Crystal record: GeAsF (P41)

This crystal was built from CNF (P41; itself made from SiO2 by substitution) by replacing N by As, then replacing C by Ge.

How was it computed?
Structure relaxed by PBE+D3(BJ) in the program GPAW. Also run on that structure: the hybrid HSEsol (VASP).

Computing times, on virtual CPUs of a shared server
Method | k-points | One run
PBE+D3(BJ) (GPAW) | 5×5×2 | 2 min on 2 CPUs
r2SCAN (VASP) | 5×5×2 | not given
HSEsol (VASP) | 3×3×1 | not given
One run is the wall time to compute the 12-atom cell from scratch, at fixed geometry with those k-points, plus any analysis of its bands, orbitals and charges, which differs between methods.

An atom moved by 1.0 Å as the cell relaxed, so its bonds may not be those that it was built with. The cell's proportions changed by 28% as it relaxed. A machine-learned potential finds that this structure, once disturbed, distorts and gains at least 43 meV per atom. The HSEsol k-mesh misses a band edge, which was reached by a step of 0.35 eV along the PBE+D3(BJ) bands. In PBE+D3(BJ), the conduction edge lies off the points of symmetry and was only roughly located, which at times puts the electron mass 10% or more off.

What does the calculation predict?
Method | Band gap (eV) | Formation energy (eV/atom) | Volume per atom (Å³) | Harmonic-mean electron mass (m_e)
PBE+D3(BJ) | 0.62 | −0.788 | 19.88 | 0.661
HSEsol | 1.15 | n/a | n/a | n/a

In PBE+D3(BJ) the gap is indirect; the valence edge is mainly As p and F p. r2SCAN in the program VASP disagrees on the harmonic-mean electron mass, giving 0.846 m_e.

What is known of its stability?
At 0 K, the machine-learned potential PET-MAD-S 1.6+D3(BJ) finds it unstable, with imaginary vibration at the zone centre (down to 47i cm⁻¹).

Where are the atoms?
The crystal is tetragonal (P41). Its primitive cell in fractional coordinates:
a, b, c = 4.397, 4.397, 12.34 Å; α, β, γ = 90°, 90°, 90°
Ge 0.282 0.1511 0.5413
Ge 0.8489 0.282 0.7913
Ge 0.1511 0.718 0.2913
Ge 0.718 0.8489 0.0413
As 0.3477 0.0218 0.7348
As 0.6523 0.9782 0.2348
As 0.0218 0.6523 0.4848
As 0.9782 0.3477 0.9848
F 0.1522 0.3467 0.2239
F 0.8478 0.6533 0.7239
F 0.3467 0.8478 0.9739
F 0.6533 0.1522 0.4739